Relaxed structures: PtNiF2

Biaxial strain was applied to PtNiF2 in the (0001) plane. Positive strain is tensile. Indices refer to the conventional cell of the ordered crystal (R-3m). The atoms and the rest of the lattice relaxed, so that the only stress is the imposed one.

PtNiF2 (R-3m), spin-polarized, relaxed in r2SCAN+rVV10 (VASP):
{"group": "R-3m", "cell": {"a": 2.748, "c": 25.832}, "sites": [["F", "6c", 0, 0, 0.3779], ["Ni", "3a", 0, 0, 0], ["Pt", "3b", 0, 0, 0.5]]}

PtNiF2 (R-3m), spin-polarized, relaxed in rev-vdW-DF2 (VASP):
{"group": "R-3m", "cell": {"a": 2.759, "c": 25.865}, "sites": [["F", "6c", 0, 0, 0.3789], ["Ni", "3a", 0, 0, 0], ["Pt", "3b", 0, 0, 0.5]]}

PtNiF2 (R-3m), +1.2% biaxial strain in the (0001) plane, spin-polarized, relaxed in r2SCAN+rVV10 (VASP):
{"group": "R-3m", "cell": {"a": 2.781, "c": 25.637}, "sites": [["F", "6c", 0, 0, 0.3774], ["Ni", "3a", 0, 0, 0], ["Pt", "3b", 0, 0, 0.5]]}

PtNiF2 (R-3m), +1.2% biaxial strain in the (0001) plane, spin-polarized, relaxed in rev-vdW-DF2 (VASP):
{"group": "R-3m", "cell": {"a": 2.793, "c": 25.722}, "sites": [["F", "6c", 0, 0, 0.3783], ["Ni", "3a", 0, 0, 0], ["Pt", "3b", 0, 0, 0.5]]}

PtNiF2 (R-3m), +2.4% biaxial strain in the (0001) plane, spin-polarized, relaxed in r2SCAN+rVV10 (VASP):
{"group": "R-3m", "cell": {"a": 2.814, "c": 25.448}, "sites": [["F", "6c", 0, 0, 0.377], ["Ni", "3a", 0, 0, 0], ["Pt", "3b", 0, 0, 0.5]]}

PtNiF2 (R-3m), +2.4% biaxial strain in the (0001) plane, spin-polarized, relaxed in rev-vdW-DF2 (VASP):
{"group": "R-3m", "cell": {"a": 2.826, "c": 25.474}, "sites": [["F", "6c", 0, 0, 0.3779], ["Ni", "3a", 0, 0, 0], ["Pt", "3b", 0, 0, 0.5]]}

PtNiF2 (R-3m), +3.6% biaxial strain in the (0001) plane, spin-polarized, relaxed in r2SCAN+rVV10 (VASP):
{"group": "R-3m", "cell": {"a": 2.847, "c": 25.262}, "sites": [["F", "6c", 0, 0, 0.3765], ["Ni", "3a", 0, 0, 0], ["Pt", "3b", 0, 0, 0.5]]}

PtNiF2 (R-3m), +3.6% biaxial strain in the (0001) plane, spin-polarized, relaxed in rev-vdW-DF2 (VASP):
{"group": "R-3m", "cell": {"a": 2.859, "c": 25.262}, "sites": [["F", "6c", 0, 0, 0.3774], ["Ni", "3a", 0, 0, 0], ["Pt", "3b", 0, 0, 0.5]]}

PtNiF2 (R-3m), +3.6% biaxial strain in the (0001) plane, other dimensions held, spin-polarized, relaxed in r2SCAN+rVV10 (VASP):
{"group": "R-3m", "cell": {"a": 2.847, "c": 25.832}, "sites": [["F", "6c", 0, 0, 0.3756], ["Ni", "3a", 0, 0, 0], ["Pt", "3b", 0, 0, 0.5]]}

PtNiF2 (R-3m), +3.6% biaxial strain in the (0001) plane, other dimensions held, spin-polarized, relaxed in rev-vdW-DF2 (VASP):
{"group": "R-3m", "cell": {"a": 2.859, "c": 25.868}, "sites": [["F", "6c", 0, 0, 0.3764], ["Ni", "3a", 0, 0, 0], ["Pt", "3b", 0, 0, 0.5]]}
